Relaxed structures: SrPtAs

The amount of Ca in SrPtAs was varied, by putting it in place of one Sr atom in cells of 24 and 12 atoms. In each cell the atoms and the lattice relaxed.

Ca substituting for Sr in SrPtAs (P63/mmc), 12.5% Ca, relaxed in r2SCAN (VASP):
{"group": "P-3m1", "cell": {"a": 8.508, "c": 8.998}, "sites": [["As", "2d", "1/3", "2/3", 0.247], ["As", "6i", 0.1661, 0.3323, 0.7467], ["Ca", "1b", 0, 0, 0.5], ["Pt", "2d", "1/3", "2/3", 0.7483], ["Pt", "6i", 0.1659, 0.3318, 0.2532], ["Sr", "1a", 0, 0, 0], ["Sr", "3e", 0, 0.5, 0], ["Sr", "3f", 0, 0.5, 0.5]]}

Ca substituting for Sr in SrPtAs (P63/mmc), 12.5% Ca, relaxed in PBE (VASP):
{"group": "P-3m1", "cell": {"a": 8.58, "c": 9.043}, "sites": [["As", "2d", "1/3", "2/3", 0.2466], ["As", "6i", 0.1661, 0.3323, 0.7467], ["Ca", "1b", 0, 0, 0.5], ["Pt", "2d", "1/3", "2/3", 0.7487], ["Pt", "6i", 0.1659, 0.3318, 0.2532], ["Sr", "1a", 0, 0, 0], ["Sr", "3e", 0, 0.5, 0], ["Sr", "3f", 0, 0.5, 0.5]]}

Ca substituting for Sr in SrPtAs (P63/mmc), 25% Ca, relaxed in r2SCAN (VASP):
12
Lattice="4.2514 0 0 -2.1257 3.6818 0 0 0 17.7442" pbc="T T T"
Sr 0 0 0.094
As 2.126 1.227 2.346
Pt 0 2.455 2.369
Ca 0 0 4.436
Pt 2.126 1.227 6.503
As 0 2.455 6.526
Sr 0 0 8.778
As 2.126 1.227 11.044
Pt 0 2.455 11.045
Sr 0 0 13.308
Pt 2.126 1.227 15.571
As 0 2.455 15.572

Ca substituting for Sr in SrPtAs (P63/mmc), 25% Ca, relaxed in PBE (VASP):
12
Lattice="4.2873 0 0 -2.1437 3.7129 0 0 0 17.8205" pbc="T T T"
Sr 0 0 0.095
As 2.144 1.238 2.359
Pt 0 2.475 2.383
Ca 0 0 4.455
Pt 2.144 1.238 6.527
As 0 2.475 6.551
Sr 0 0 8.815
As 2.144 1.238 11.092
Pt 0 2.475 11.089
Sr 0 0 13.365
Pt 2.144 1.238 15.642
As 0 2.475 15.639

Ca substituting for Sr in SrPtAs (P63/mmc), 25% Ca, relaxed in LDA (GPAW):
12
Lattice="4.2045 0 0 -2.1022 3.6412 0 0 0 17.2116" pbc="T T T"
Sr 0 0 0.095
As 2.102 1.214 2.29
Pt 0 2.427 2.31
Ca 0 0 4.303
Pt 2.102 1.214 6.296
As 0 2.427 6.315
Sr 0 0 8.51
As 2.102 1.214 10.709
Pt 0 2.427 10.708
Sr 0 0 12.909
Pt 2.102 1.214 15.11
As 0 2.427 15.108
